Relaxed structures: Si

In pure Si, a fraction x of the Si atoms was replaced by Sn. Every composition used one cell of 8 atoms, and the atoms and the lattice relaxed.

Sn3Si5 (P-43m), relaxed in PBE (VASP):
{"group": "P-43m", "cell": {"a": 5.911}, "sites": [["Si", "1a", 0, 0, 0], ["Si", "4e", 0.2366, 0.2366, 0.2366], ["Sn", "3c", 0, 0.5, 0.5]]}
